Crystal record: Ta4MoN4Cl4 (P3m1)

The starting structure is that of Ta4MoS8 (P-3m1), with S replaced by equal parts of N and Cl in one ordered arrangement.

We optimised the atoms and lattice with plane-wave rev-vdW-DF2 in VASP, keeping the symmetry. We then ran LAK (VASP) on the result.

Computing times, on virtual CPUs of a shared server
Method | k-points | One run
rev-vdW-DF2 (VASP) | 12×12×1 | 4 min on 16 CPUs
LAK (VASP) | 12×12×1 | 37 min on 6 CPUs
One run is the wall time to compute the 13-atom cell from scratch, at fixed geometry with those k-points, plus any analysis of its bands, orbitals and charges, which differs between methods.

A machine-learned potential finds that this structure, once disturbed, distorts and gains at least 154 meV per atom. The density of states is a broadened average over interpolated bands, and can be 20% or more from the value at the Fermi level itself.

data_Ta4MoN4Cl4
_symmetry_space_group_name_H-M 'P3m1'
_symmetry_Int_Tables_number 156
_cell_length_a 3.144
_cell_length_b 3.144
_cell_length_c 25.4
_cell_angle_alpha 90
_cell_angle_beta 90
_cell_angle_gamma 120
loop_
_atom_site_label
_atom_site_fract_x
_atom_site_fract_y
_atom_site_fract_z
N1 0.3333 0.6667 0.9368
N2 0.6667 0.3333 0.7139
N3 0.6667 0.3333 0.157
N4 0.3333 0.6667 0.2653
Cl1 0.3333 0.6667 0.4498
Cl2 0.6667 0.3333 0.5969
Cl3 0.6667 0.3333 0.0469
Cl4 0.3333 0.6667 0.8263
Mo1 0 0 0.51
Ta1 0 0 0.2959
Ta2 0 0 0.9002
Ta3 0 0 0.6801
Ta4 0 0 0.1208

Method | Formation energy (eV/atom) | Volume per atom (Å³) | Density of states within 0.4 eV of E_F (states/eV per atom)
rev-vdW-DF2 | −0.595 | 16.73 | 0.48
LAK | n/a | n/a | 0.42

It has no band gap in rev-vdW-DF2.